Relaxed structures: Ga2PAs

Films of Ga2PAs were cut with (001), (100) or (110) faces. Each has the bulk's composition, and bare surfaces. Indices refer to the conventional cell of the ordered crystal (C2/m). On the hexagonal axes of the simpler crystal in which P and As aren't told apart, (100) is of the type {0001}. The in-plane lattice was held at the bulk's, and all atoms relaxed.

The (001) surface of Ga2PAs (C2/m), 13.6 Å film, relaxed in PBE (VASP):
16
Lattice="6.9538 0 0 -1.1374 3.8112 0 0 0 26.1636" pbc="T T F"
As -0.146 2.032 6.382
Ga 5.383 3.682 7.563
Ga 1.685 2.578 8
P 2.176 0.649 9.469
P 0.115 0.034 9.943
Ga 5.801 1.731 11.094
Ga 3.445 1.028 11.482
As 2.287 2.758 12.846
As -0.028 2.067 13.318
Ga 5.767 3.796 14.682
Ga 3.411 3.093 15.069
P 3.281 0.979 16.221
P 1.22 0.364 16.694
Ga 0.574 2.247 18.164
Ga 3.829 1.143 18.601
As 2.405 2.793 19.782

The (110) surface of Ga2PAs (C2/m), 7.6 Å film, relaxed in PBE (VASP):
16
Lattice="6.8899 0.0001 0 -1.1424 6.8594 0 0 0 19.8985" pbc="T T F"
As 3.526 0.272 6.373
Ga 4.118 5.437 7.069
Ga 4.427 2.555 7.287
P -0.161 2.111 7.879
Ga 1.211 6.173 8.403
P 0.005 0.063 8.451
Ga 1.087 3.707 9.159
As 3.448 2.892 9.582
As 3.442 0.567 10.317
Ga 4.661 6.612 10.74
P -0.005 3.396 11.447
Ga 4.536 4.146 11.495
P 0.161 1.348 12.019
Ga 2.463 0.904 12.611
Ga 1.63 4.882 12.829
As 3.364 3.188 13.526
